Computed properties of LaYNi2Au (Amm2)

LaYNi2Au was built from La2Ni2Au (Cmmm) by making a 1 + 1 superlattice of La and Y (010) planes (on the ordered crystal's own axes).

r2SCAN: meta-GGA DFT (VASP), gave the structure
PBEsol: plane-wave DFT (VASP), relaxed for itself
PET-OMat-S: machine-learned potential, relaxed for itself

Computing times, on virtual CPUs of a shared Intel Xeon server
Method | k-points | One run
r2SCAN (VASP) | 10×9×9 | not given
r2SCAN (GPAW) | 10×9×9 | 8.5 min on 8 CPUs
PBEsol (VASP) | 10×9×9 | not given
SCAN (VASP) | 10×9×9 | not given
TM (VASP) | 10×9×9 | not given
PET-OMat-S | n/a | under 1 s on 1 CPU
One run is the wall time to compute the 5-atom cell from scratch, at fixed geometry with those k-points, plus any analysis of its bands, orbitals and charges, which differs between methods.

The properties listed below are for a state with no moment on Ni. The density of states is a broadened average over interpolated bands, and can be 20% or more from the value at the Fermi level itself. The k-mesh alone can make changes of about 3% in the density of states, so its trend here is hardly resolved.

The crystal is orthorhombic (Amm2). Its primitive cell in fractional coordinates:
a, b, c = 3.775, 3.868, 7.198 Å; α, β, γ = 105.59°, 90°, 90°
Ni 0.5 0.2971 0.5942
Ni 0.5 0.6954 0.3908
Y 0 0.1314 0.2629
La 0 0.871 0.742
Au 0.5 0.505 0.0101

Formation energy (eV/atom): r2SCAN gives −0.569, PBEsol gives −0.553, PET-OMat-S gives −0.580
Volume per atom (Å³): r2SCAN gives 20.25, PBEsol gives 19.54, PET-OMat-S gives 20.54
Bulk modulus (GPa): PET-OMat-S gives 78
Density of states within 0.4 eV of E_F (states/eV per atom): r2SCAN gives 0.72, PBEsol gives 0.74

It has no band gap in r2SCAN.

At 0 K, PET-OMat-S finds no imaginary vibration in a supercell of 20 atoms.